Relaxed structures: InAlSe3

One point defect at a time was put into a sheet of InAlSe3: Se vacancy (next to 1 Al); Se vacancy (next to 3 Al). The perfect cell has 45 atoms. Its lattice was held, and the atoms relaxed.

A sheet of InAlSe3, relaxed in HSE06:
45
Lattice="11.7869 0 0 -5.8935 10.2078 0 0 0 19.515" pbc="T T F"
Se 0.786 1.815 6.533
Se 4.715 1.815 6.533
Se 8.644 1.815 6.533
Se -1.179 5.217 6.533
Se 2.75 5.217 6.533
Se 6.679 5.217 6.533
Se -3.143 8.62 6.533
Se 0.786 8.62 6.533
Se 4.715 8.62 6.533
Al -1.179 2.949 7.566
Al 2.75 2.949 7.566
Al 6.679 2.949 7.566
Al -3.143 6.351 7.566
Al 0.786 6.351 7.566
Al 4.715 6.351 7.566
Al -5.108 9.754 7.566
Al -1.179 9.754 7.566
Al 2.75 9.754 7.566
Se -1.179 2.949 9.866
Se 2.75 2.949 9.866
Se 6.679 2.949 9.866
Se -3.143 6.351 9.866
Se 0.786 6.351 9.866
Se 4.715 6.351 9.866
Se -5.108 9.754 9.866
Se -1.179 9.754 9.866
Se 2.75 9.754 9.866
In 2.75 0.681 11.604
In 6.679 0.681 11.604
In 10.608 0.681 11.604
In 0.786 4.083 11.604
In 4.715 4.083 11.604
In 8.644 4.083 11.604
In -1.179 7.486 11.604
In 2.75 7.486 11.604
In 6.679 7.486 11.604
Se 0.786 1.815 12.944
Se 4.715 1.815 12.944
Se 8.644 1.815 12.944
Se -1.179 5.217 12.944
Se 2.75 5.217 12.944
Se 6.679 5.217 12.944
Se -3.143 8.62 12.944
Se 0.786 8.62 12.944
Se 4.715 8.62 12.944

A sheet of InAlSe3, relaxed in PBEsol:
45
Lattice="11.7115 0 0 -5.8557 10.1424 0 0 0 19.515" pbc="T T F"
Se 0.781 1.803 6.509
Se 4.685 1.803 6.509
Se 8.588 1.803 6.509
Se -1.171 5.184 6.509
Se 2.733 5.184 6.509
Se 6.637 5.184 6.509
Se -3.123 8.565 6.509
Se 0.781 8.565 6.509
Se 4.685 8.565 6.509
Al -1.171 2.93 7.569
Al 2.733 2.93 7.569
Al 6.637 2.93 7.569
Al -3.123 6.311 7.569
Al 0.781 6.311 7.569
Al 4.685 6.311 7.569
Al -5.075 9.692 7.569
Al -1.171 9.692 7.569
Al 2.733 9.692 7.569
Se -1.171 2.93 9.877
Se 2.733 2.93 9.877
Se 6.637 2.93 9.877
Se -3.123 6.311 9.877
Se 0.781 6.311 9.877
Se 4.685 6.311 9.877
Se -5.075 9.692 9.877
Se -1.171 9.692 9.877
Se 2.733 9.692 9.877
In 2.733 0.676 11.597
In 6.637 0.676 11.597
In 10.54 0.676 11.597
In 0.781 4.057 11.597
In 4.685 4.057 11.597
In 8.588 4.057 11.597
In -1.171 7.438 11.597
In 2.733 7.438 11.597
In 6.637 7.438 11.597
Se 0.781 1.803 12.962
Se 4.685 1.803 12.962
Se 8.588 1.803 12.962
Se -1.171 5.184 12.962
Se 2.733 5.184 12.962
Se 6.637 5.184 12.962
Se -3.123 8.565 12.962
Se 0.781 8.565 12.962
Se 4.685 8.565 12.962

A sheet of InAlSe3, relaxed in r2SCAN+rVV10:
45
Lattice="11.7339 0 0 -5.8669 10.1618 0 0 0 19.515" pbc="T T F"
Se 0.782 1.807 6.526
Se 4.694 1.807 6.526
Se 8.605 1.807 6.526
Se -1.173 5.194 6.526
Se 2.738 5.194 6.526
Se 6.649 5.194 6.526
Se -3.129 8.581 6.526
Se 0.782 8.581 6.526
Se 4.694 8.581 6.526
Al -1.173 2.936 7.565
Al 2.738 2.936 7.565
Al 6.649 2.936 7.565
Al -3.129 6.323 7.565
Al 0.782 6.323 7.565
Al 4.694 6.323 7.565
Al -5.085 9.71 7.565
Al -1.173 9.71 7.565
Al 2.738 9.71 7.565
Se -1.173 2.936 9.861
Se 2.738 2.936 9.861
Se 6.649 2.936 9.861
Se -3.129 6.323 9.861
Se 0.782 6.323 9.861
Se 4.694 6.323 9.861
Se -5.085 9.71 9.861
Se -1.173 9.71 9.861
Se 2.738 9.71 9.861
In 2.738 0.677 11.601
In 6.649 0.677 11.601
In 10.56 0.677 11.601
In 0.782 4.065 11.601
In 4.694 4.065 11.601
In 8.605 4.065 11.601
In -1.173 7.452 11.601
In 2.738 7.452 11.601
In 6.649 7.452 11.601
Se 0.782 1.807 12.96
Se 4.694 1.807 12.96
Se 8.605 1.807 12.96
Se -1.173 5.194 12.96
Se 2.738 5.194 12.96
Se 6.649 5.194 12.96
Se -3.129 8.581 12.96
Se 0.782 8.581 12.96
Se 4.694 8.581 12.96

A neutral Se vacancy (next to 1 Al) in a sheet of InAlSe3, 45-atom cell, relaxed in HSE06:
44
Lattice="11.7869 0 0 -5.8935 10.2078 0 0 0 19.515" pbc="T T F"
Se 4.715 1.822 6.538
Se -3.15 8.616 6.538
Se 0.792 8.616 6.538
Se 0.749 1.836 6.608
Se 8.681 1.836 6.608
Se -1.179 5.175 6.608
Se 2.75 5.217 6.555
Se 6.679 5.217 6.555
Se 4.715 8.62 6.555
Al 2.71 2.913 7.516
Al 6.72 2.913 7.516
Al -3.092 6.334 7.516
Al 0.734 6.334 7.516
Al -5.097 9.807 7.516
Al -1.179 9.754 7.507
Al 2.739 9.807 7.516
Al 4.715 6.351 7.563
Al -1.179 2.949 8.352
Se 2.731 2.958 9.849
Se 6.698 2.958 9.849
Se -3.141 6.331 9.849
Se 0.784 6.331 9.849
Se -5.125 9.766 9.849
Se -1.179 9.754 9.825
Se 2.767 9.766 9.849
Se 4.715 6.351 9.89
In 2.757 0.677 11.537
In 6.672 0.677 11.537
In -1.179 7.494 11.537
In 10.608 0.571 11.582
In 0.88 4.138 11.582
In 4.715 4.087 11.599
In 8.549 4.138 11.582
In 2.754 7.484 11.599
In 6.676 7.484 11.599
Se 0.744 1.839 12.822
Se 8.686 1.839 12.822
Se -1.179 5.169 12.822
Se 4.715 1.805 12.913
Se -3.135 8.625 12.913
Se 0.777 8.625 12.913
Se 2.774 5.231 12.99
Se 6.656 5.231 12.99
Se 4.715 8.593 12.99

A neutral Se vacancy (next to 1 Al) in a sheet of InAlSe3, 45-atom cell, relaxed in PBEsol:
44
Lattice="11.7115 0 0 -5.8557 10.1424 0 0 0 19.515" pbc="T T F"
Se 4.685 1.809 6.503
Se 2.734 5.185 6.524
Se 6.635 5.185 6.524
Se -3.128 8.562 6.503
Se 0.786 8.562 6.503
Se 4.685 8.563 6.524
Se 0.697 1.852 6.638
Se 8.673 1.852 6.638
Se -1.171 5.087 6.638
Al 2.693 2.898 7.517
Al 6.676 2.898 7.517
Al -3.075 6.293 7.517
Al 0.733 6.293 7.517
Al -5.067 9.742 7.517
Al -1.171 9.692 7.51
Al 2.725 9.742 7.517
Al 4.685 6.311 7.569
Al -1.171 2.93 8.433
Se -1.171 9.692 9.834
Se 2.734 2.935 9.852
Se 6.635 2.935 9.852
Se -3.128 6.309 9.852
Se 0.786 6.309 9.852
Se 4.685 6.311 9.9
Se -5.079 9.688 9.852
Se 2.736 9.688 9.852
In 10.54 0.588 11.528
In 2.739 0.672 11.541
In 6.63 0.672 11.541
In 0.858 4.101 11.528
In 8.512 4.101 11.528
In -1.171 7.445 11.541
In 4.685 4.066 11.609
In 2.741 7.433 11.609
In 6.628 7.433 11.609
Se 0.732 1.832 12.825
Se 8.638 1.832 12.825
Se -1.171 5.127 12.825
Se 4.685 1.792 12.936
Se -3.113 8.571 12.936
Se 0.771 8.571 12.936
Se 2.733 5.184 12.995
Se 6.636 5.184 12.995
Se 4.685 8.564 12.995

A neutral Se vacancy (next to 1 Al) in a sheet of InAlSe3, 45-atom cell, relaxed in r2SCAN:
44
Lattice="11.792 0 0 -5.896 10.2121 0 0 0 19.515" pbc="T T F"
Se 4.717 1.822 6.531
Se 2.752 5.22 6.548
Se 6.682 5.22 6.548
Se -3.15 8.62 6.531
Se 0.792 8.62 6.531
Se 4.717 8.624 6.548
Se 0.746 1.839 6.615
Se 8.688 1.839 6.615
Se -1.179 5.173 6.615
Al 2.714 2.916 7.513
Al 6.72 2.916 7.513
Al -3.096 6.339 7.513
Al 0.738 6.339 7.513
Al -5.099 9.808 7.513
Al -1.179 9.758 7.504
Al 2.741 9.808 7.513
Al 4.717 6.354 7.559
Al -1.179 2.95 8.347
Se 2.74 2.958 9.844
Se 6.694 2.958 9.844
Se -3.146 6.34 9.844
Se 0.787 6.34 9.844
Se -5.123 9.764 9.844
Se -1.179 9.758 9.821
Se 2.764 9.764 9.844
Se 4.717 6.354 9.883
In 2.759 0.677 11.543
In 6.675 0.677 11.543
In -1.179 7.497 11.543
In 10.613 0.579 11.569
In 0.875 4.136 11.569
In 4.717 4.09 11.605
In 8.559 4.136 11.569
In 2.756 7.486 11.605
In 6.677 7.486 11.605
Se 0.742 1.841 12.831
Se 8.692 1.841 12.831
Se -1.179 5.169 12.831
Se 4.717 1.806 12.928
Se -3.136 8.629 12.928
Se 0.778 8.629 12.928
Se 2.768 5.229 12.997
Se 6.666 5.229 12.997
Se 4.717 8.605 12.997

A neutral Se vacancy (next to 1 Al) in a sheet of InAlSe3, 45-atom cell, relaxed in r2SCAN+rVV10:
44
Lattice="11.7339 0 0 -5.8669 10.1618 0 0 0 19.515" pbc="T T F"
Se 4.694 1.813 6.524
Se 2.739 5.195 6.543
Se 6.648 5.195 6.543
Se -3.134 8.578 6.524
Se 0.788 8.578 6.524
Se 4.694 8.58 6.543
Se 0.723 1.841 6.632
Se 8.665 1.841 6.632
Se -1.173 5.125 6.632
Al 2.701 2.904 7.515
Al 6.687 2.904 7.515
Al -3.083 6.306 7.515
Al 0.736 6.306 7.515
Al -1.173 9.71 7.507
Al -5.076 9.758 7.515
Al 2.729 9.758 7.515
Al 4.694 6.323 7.564
Al -1.173 2.936 8.382
Se 2.733 2.943 9.842
Se 6.654 2.943 9.842
Se -3.133 6.316 9.842
Se 0.786 6.316 9.842
Se -5.093 9.71 9.842
Se -1.173 9.71 9.82
Se 2.746 9.71 9.842
Se 4.694 6.323 9.885
In 10.561 0.584 11.547
In 2.746 0.673 11.542
In 6.642 0.673 11.542
In 0.863 4.111 11.547
In 8.524 4.111 11.547
In -1.173 7.461 11.542
In 4.694 4.073 11.608
In 2.745 7.448 11.608
In 6.642 7.448 11.608
Se 0.737 1.833 12.828
Se 8.65 1.833 12.828
Se -1.173 5.141 12.828
Se 4.694 1.796 12.933
Se -3.12 8.586 12.933
Se 0.773 8.586 12.933
Se 2.745 5.198 12.995
Se 6.642 5.198 12.995
Se 4.694 8.573 12.995

A neutral Se vacancy (next to 3 Al) in a sheet of InAlSe3, 45-atom cell, relaxed in HSE06:
44
Lattice="11.7869 0 0 -5.8935 10.2078 0 0 0 19.515" pbc="T T F"
Se 4.668 1.817 6.547
Se 8.69 1.817 6.547
Se -1.157 5.176 6.547
Se 2.729 5.176 6.547
Se 6.679 5.217 6.522
Se 0.786 8.62 6.536
Se -3.169 8.659 6.547
Se 4.74 8.659 6.547
Al -1.036 2.867 7.581
Al 2.608 2.867 7.581
Al 6.679 2.95 7.555
Al 0.786 6.343 7.557
Al -3.144 6.351 7.555
Al 4.715 6.351 7.555
Al -1.186 9.758 7.557
Al 2.758 9.758 7.557
Al -5.108 9.918 7.581
Se -1.159 2.937 9.878
Se 2.73 2.937 9.878
Se 6.679 2.954 9.86
Se -3.147 6.349 9.86
Se 0.786 6.342 9.862
Se 4.719 6.349 9.86
Se -5.108 9.777 9.878
Se -1.187 9.759 9.862
Se 2.759 9.759 9.862
In 2.737 0.688 11.621
In 6.679 0.671 11.576
In 10.622 0.688 11.621
In 0.786 4.067 11.621
In 4.725 4.089 11.612
In 8.633 4.089 11.612
In -1.17 7.491 11.576
In 2.742 7.491 11.576
In 6.679 7.474 11.612
Se 4.722 1.814 12.935
Se 8.636 1.814 12.935
Se -1.182 5.224 12.935
Se 2.753 5.224 12.935
Se -3.139 8.614 12.935
Se 0.786 8.62 12.937
Se 4.71 8.614 12.935
Se 0.786 1.815 12.99
Se 6.679 5.217 12.964

A neutral Se vacancy (next to 3 Al) in a sheet of InAlSe3, 45-atom cell, relaxed in PBEsol:
44
Lattice="11.7115 0 0 -5.8557 10.1424 0 0 0 19.515" pbc="T T F"
Se 4.633 1.808 6.529
Se 8.64 1.808 6.529
Se -1.15 5.137 6.529
Se 2.711 5.137 6.529
Se 6.637 5.184 6.5
Se -3.153 8.607 6.529
Se 0.781 8.565 6.51
Se 4.715 8.607 6.529
Al -0.998 2.83 7.58
Al 2.559 2.83 7.58
Al 6.637 2.93 7.559
Al -3.123 6.311 7.559
Al 0.781 6.303 7.557
Al 4.684 6.311 7.559
Al -1.178 9.696 7.557
Al 2.74 9.696 7.557
Al -5.075 9.892 7.58
Se -1.156 2.921 9.885
Se 2.717 2.921 9.885
Se 6.637 2.935 9.873
Se -3.127 6.309 9.873
Se 0.781 6.299 9.871
Se 4.689 6.309 9.873
Se -5.075 9.709 9.885
Se -1.182 9.698 9.871
Se 2.743 9.698 9.871
In 2.715 0.687 11.608
In 6.637 0.665 11.567
In 10.558 0.687 11.608
In 0.781 4.036 11.608
In 4.699 4.065 11.606
In 8.574 4.065 11.606
In -1.161 7.444 11.567
In 2.723 7.444 11.567
In 6.637 7.421 11.606
Se 4.69 1.801 12.949
Se 8.583 1.801 12.949
Se -1.172 5.19 12.949
Se 2.734 5.19 12.949
Se -3.119 8.561 12.949
Se 4.68 8.561 12.949
Se 0.781 1.803 13.009
Se 6.637 5.184 12.988
Se 0.781 8.565 12.955

A neutral Se vacancy (next to 3 Al) in a sheet of InAlSe3, 45-atom cell, relaxed in r2SCAN:
44
Lattice="11.792 0 0 -5.896 10.2121 0 0 0 19.515" pbc="T T F"
Se 4.675 1.817 6.542
Se 8.689 1.817 6.542
Se -1.16 5.183 6.542
Se 2.732 5.183 6.542
Se 6.682 5.22 6.521
Se 0.786 8.624 6.532
Se -3.167 8.659 6.542
Se 4.739 8.659 6.542
Al -1.042 2.871 7.573
Al 2.614 2.871 7.573
Al 6.682 2.951 7.553
Al 0.786 6.346 7.552
Al -3.145 6.354 7.553
Al 4.717 6.354 7.553
Al -1.186 9.762 7.552
Al 2.758 9.762 7.552
Al -5.11 9.916 7.573
Se -1.163 2.941 9.871
Se 2.736 2.941 9.871
Se 6.682 2.955 9.857
Se 0.786 6.345 9.857
Se -3.148 6.352 9.857
Se 4.721 6.352 9.857
Se -5.11 9.777 9.871
Se -1.187 9.763 9.857
Se 2.759 9.763 9.857
In 2.739 0.688 11.617
In 6.682 0.672 11.579
In 10.626 0.688 11.617
In 0.786 4.07 11.617
In 4.728 4.091 11.615
In 8.636 4.091 11.615
In -1.171 7.493 11.579
In 2.744 7.493 11.579
In 6.682 7.476 11.615
Se 4.723 1.814 12.948
Se 8.642 1.814 12.948
Se -1.181 5.225 12.948
Se 2.753 5.225 12.948
Se -3.14 8.619 12.948
Se 4.713 8.619 12.948
Se 0.786 1.815 12.997
Se 6.682 5.22 12.978
Se 0.786 8.624 12.951

A neutral Se vacancy (next to 3 Al) in a sheet of InAlSe3, 45-atom cell, relaxed in r2SCAN+rVV10:
44
Lattice="11.7339 0 0 -5.8669 10.1618 0 0 0 19.515" pbc="T T F"
Se 4.648 1.809 6.542
Se 8.65 1.809 6.542
Se -1.153 5.154 6.542
Se 2.717 5.154 6.542
Se 6.649 5.194 6.517
Se -3.154 8.619 6.542
Se 0.782 8.581 6.53
Se 4.718 8.619 6.542
Al -1.022 2.848 7.574
Al 2.587 2.848 7.574
Al 6.649 2.937 7.556
Al -3.13 6.322 7.556
Al 0.782 6.316 7.556
Al 4.694 6.322 7.556
Al -1.18 9.714 7.556
Al 2.744 9.714 7.556
Al -5.085 9.885 7.574
Se -1.158 2.927 9.869
Se 2.723 2.927 9.869
Se 6.649 2.94 9.858
Se -3.133 6.321 9.858
Se 0.782 6.314 9.858
Se 4.697 6.321 9.858
Se -5.085 9.728 9.869
Se -1.181 9.714 9.858
Se 2.745 9.714 9.858
In 2.724 0.685 11.612
In 6.649 0.668 11.578
In 10.574 0.685 11.612
In 0.782 4.049 11.612
In 4.705 4.071 11.61
In 8.593 4.071 11.61
In 6.649 7.439 11.61
In -1.165 7.457 11.578
In 2.73 7.457 11.578
Se 0.782 1.807 12.999
Se 4.698 1.806 12.95
Se 8.6 1.806 12.95
Se -1.175 5.199 12.95
Se 2.74 5.199 12.95
Se 6.649 5.194 12.981
Se -3.126 8.577 12.95
Se 0.782 8.581 12.956
Se 4.69 8.577 12.95
